Crystal record: Hf2TiCrN4 (Imma)

This crystal was derived from Hf2TiCrN4 (Cmmm; itself made from TiN by substitution) by rearranging the Ti and Hf atoms into a pattern of space group Imma.

Method
We optimised the atoms and lattice with plane-wave r2SCAN in VASP, keeping the symmetry. For comparison we relaxed it with PBEsol (Quantum ESPRESSO) and the machine-learned potential MACE-MPA-0.

Computing times, on virtual CPUs of a shared Intel Xeon server
Method | k-points | One run
r2SCAN (VASP) | 7×7×7 | not given
PBEsol (Quantum ESPRESSO) | 7×7×7 | 4.2 min on 16 CPUs
HSE06 (VASP) | 4×4×4 | not given
MACE-MPA-0 | n/a | under 1 s on 1 CPU
PBEsol+DMFT (w2dynamics) | 8×8×8 | not given
One run is the wall time to compute the 16-atom cell from scratch, at fixed geometry with those k-points, plus any analysis of its bands, orbitals and charges, which differs between methods. DMFT's k-points and times are for primitive cells, which can have fewer atoms, and one run covers its bands and all the iterations of its loop.

r2SCAN tends to overstate a metal's moments. Bulk Hf2TiCrN4 (Imma order with 62% unlike pairs) was computed with parallel spins. At its relaxed geometry under PBEsol, one antiparallel start ends about 25 meV per magnetic atom higher, and no other order was tried. That test may not hold for r2SCAN, which finds much larger moments.

Structure
{"space_group": "Imma (No. 74)", "abc_angstrom": [6.219, 8.761, 6.141], "angles": [90, 90, 90], "sites": [["N", "4e", 0, 0.25, 0.0083], ["N", "4e", 0, 0.25, 0.4901], ["N", "8g", 0.25, 0.0045, 0.25], ["Hf", "4d", 0.25, 0.25, 0.75], ["Cr", "4c", 0.25, 0.25, 0.25], ["Ti", "4b", 0, 0, 0.5], ["Hf", "4a", 0, 0, 0]]}

Properties
Formation energy (eV/atom): r2SCAN gives −1.636, PBEsol gives −1.556, MACE-MPA-0 gives −1.412
Spin moment per atom (μB): r2SCAN gives 0.27, PBEsol gives 0.13
Volume per atom (Å³): r2SCAN gives 10.46, PBEsol gives 10.17, MACE-MPA-0 gives 10.49
Bulk modulus (GPa): MACE-MPA-0 gives 219

It has no band gap in r2SCAN, and the states at the Fermi level are mainly Ti d and Cr d. Dynamical mean-field theory (PBEsol+DMFT in w2dynamics; U = 5.7 eV and J = 0.7 eV on Cr d; U = 4.6 eV and J = 0.57 eV on Ti d; a static U of 6 eV on N p) describes the paramagnet at 600 K. Such results depend on U and J, and some true Mott insulators stay metals. The paramagnet is a metal whose quasiparticles are damped, so its mass enhancement is rough. It has a mass enhancement of 3.1 and unscreened d moments of up to 1.6 μB.

Stability
At 0 K, MACE-MPA-0 finds no imaginary vibration at the zone centre. In r2SCAN another ordering, of space group Cmmm, lies 11 meV/atom lower.